Crystal record: SnGe2C5 (R3m)

This crystal was modelled from SnGe2Si5 (R3m; itself made from Si by substitution) by replacing Si by C.

Structure relaxed by r2SCAN in our DFT code. Relaxed separately: the machine-learned potential SevenNet-l3i5.

Computing times, on virtual CPUs of a shared Intel Xeon server
Method | k-points | One run
r2SCAN (our DFT code) | 13×13×13 | 3.4 min on 2 CPUs
r2SCAN (VASP) | 13×13×13 | not given
SCAN+rVV10 (VASP) | 13×13×13 | not given
HISS (our DFT code) | 7×7×7 | 2 min on 4 CPUs
HSE06 (our DFT code) | 12×12×12 | 2.8 min on 16 CPUs
SevenNet-l3i5 | n/a | 1.1 s on 1 CPU
One run is the wall time to compute the 8-atom cell from scratch, at fixed geometry with those k-points, plus any analysis of its bands, orbitals and charges, which differs between methods.

A machine-learned potential finds that this structure, once disturbed, distorts and gains at least 203 meV per atom. The formation energy's elemental references include diamond-cubic C. The density of states is a broadened average over interpolated bands, and can be 20% or more from the value at the Fermi level itself.

Property | r2SCAN | SevenNet-l3i5
Formation energy (eV/atom) | 1.001 | 1.009
Volume per atom (Å³) | 11.73 | 11.97
Density of states at E_F (states/eV per atom) | 0.07 | n/a

It has no band gap in r2SCAN, and the states at the Fermi level are mainly C p and C s. It has none in HSE06 either.

At 0 K, SevenNet-l3i5 finds it unstable against strain. In r2SCAN it is unstable against its elements.

{"space_group": "R3m (No. 160, hexagonal axes)", "abc_angstrom": [3.198, 3.198, 31.785], "angles": [90, 90, 120], "sites": [["C", "3a", 0, 0, 0.9302], ["C", "3a", 0, 0, 0.8818], ["C", "3a", 0, 0, 0.4335], ["C", "3a", 0, 0, 0.1169], ["C", "3a", 0, 0, 0.3862], ["Ge", "3a", 0, 0, 0.6196], ["Ge", "3a", 0, 0, 0.6969], ["Sn", "3a", 0, 0, 0.1849]]}